Relaxed structures: Sn3Ge2Si

In Sn3Ge2Si, every Si atom was replaced by C or Pb. Each began in the structure of Sn3Ge2Si, and the atoms and the lattice relaxed within its symmetry.

Sn3Ge2Si (I-4m2), relaxed in mBEEF (VASP):
{"group": "I-4m2", "cell": {"a": 4.309, "c": 18.246}, "sites": [["Ge", "4e", 0, 0, 0.3349], ["Si", "2a", 0, 0, 0], ["Sn", "2d", 0, 0.5, 0.75], ["Sn", "4f", 0, 0.5, 0.0808]]}

Sn3Ge2Si (I-4m2), relaxed in HSE06 (our DFT code):
{"group": "I-4m2", "cell": {"a": 4.305, "c": 18.248}, "sites": [["Ge", "4e", 0, 0, 0.3342], ["Si", "2a", 0, 0, 0], ["Sn", "2d", 0, 0.5, 0.75], ["Sn", "4f", 0, 0.5, 0.0814]]}

Sn3Ge2Si (I-4m2), relaxed in HISS (our DFT code):
{"group": "I-4m2", "cell": {"a": 4.276, "c": 18.127}, "sites": [["Ge", "4e", 0, 0, 0.3341], ["Si", "2a", 0, 0, 0], ["Sn", "2d", 0, 0.5, 0.75], ["Sn", "4f", 0, 0.5, 0.0816]]}

Sn3Ge2Si (I-4m2), relaxed in rev-vdW-DF2 (CP2K):
{"group": "I-4m2", "cell": {"a": 4.381, "c": 18.566}, "sites": [["Ge", "4e", 0, 0, 0.3345], ["Si", "2a", 0, 0, 0], ["Sn", "2d", 0, 0.5, 0.75], ["Sn", "4f", 0, 0.5, 0.0809]]}

Sn3Ge2C (I-4m2), relaxed in mBEEF (VASP):
{"group": "I-4m2", "cell": {"a": 4.08, "c": 17.456}, "sites": [["C", "2a", 0, 0, 0], ["Ge", "4e", 0, 0, 0.3418], ["Sn", "2d", 0, 0.5, 0.75], ["Sn", "4f", 0, 0.5, 0.0661]]}

Sn3Ge2C (I-4m2), relaxed in r2SCAN+D3(BJ) (VASP):
{"group": "I-4m2", "cell": {"a": 4.058, "c": 17.347}, "sites": [["C", "2a", 0, 0, 0], ["Ge", "4e", 0, 0, 0.3419], ["Sn", "2d", 0, 0.5, 0.75], ["Sn", "4f", 0, 0.5, 0.0658]]}

Sn3Ge2C (I-4m2), relaxed in rev-vdW-DF2 (CP2K):
{"group": "I-4m2", "cell": {"a": 4.137, "c": 17.788}, "sites": [["C", "2a", 0, 0, 0], ["Ge", "4e", 0, 0, 0.3419], ["Sn", "2d", 0, 0.5, 0.75], ["Sn", "4f", 0, 0.5, 0.0657]]}

Sn3Ge2Pb (I-4m2), relaxed in PBEsol (our DFT code):
{"group": "I-4m2", "cell": {"a": 4.451, "c": 19.139}, "sites": [["Ge", "4e", 0, 0, 0.3282], ["Pb", "2a", 0, 0, 0], ["Sn", "2d", 0, 0.5, 0.75], ["Sn", "4f", 0, 0.5, 0.094]]}

Sn3Ge2Pb (I-4m2), relaxed in mBEEF (VASP):
{"group": "I-4m2", "cell": {"a": 4.466, "c": 19.026}, "sites": [["Ge", "4e", 0, 0, 0.3281], ["Pb", "2a", 0, 0, 0], ["Sn", "2d", 0, 0.5, 0.75], ["Sn", "4f", 0, 0.5, 0.0932]]}

Sn3Ge2Pb (I-4m2), relaxed in r2SCAN+D3(BJ) (VASP):
{"group": "I-4m2", "cell": {"a": 4.445, "c": 19.066}, "sites": [["Ge", "4e", 0, 0, 0.3283], ["Pb", "2a", 0, 0, 0], ["Sn", "2d", 0, 0.5, 0.75], ["Sn", "4f", 0, 0.5, 0.0937]]}

Sn3Ge2Pb (I-4m2), relaxed in HSE06 (our DFT code):
{"group": "I-4m2", "cell": {"a": 4.466, "c": 19.095}, "sites": [["Ge", "4e", 0, 0, 0.3285], ["Pb", "2a", 0, 0, 0], ["Sn", "2d", 0, 0.5, 0.75], ["Sn", "4f", 0, 0.5, 0.0933]]}

Sn3Ge2Pb (I-4m2), relaxed in HISS (our DFT code):
{"group": "I-4m2", "cell": {"a": 4.432, "c": 18.919}, "sites": [["Ge", "4e", 0, 0, 0.3286], ["Pb", "2a", 0, 0, 0], ["Sn", "2d", 0, 0.5, 0.75], ["Sn", "4f", 0, 0.5, 0.093]]}

Sn3Ge2Pb (I-4m2), relaxed in rev-vdW-DF2 (CP2K):
{"group": "I-4m2", "cell": {"a": 4.549, "c": 19.516}, "sites": [["Ge", "4e", 0, 0, 0.3286], ["Pb", "2a", 0, 0, 0], ["Sn", "2d", 0, 0.5, 0.75], ["Sn", "4f", 0, 0.5, 0.0929]]}
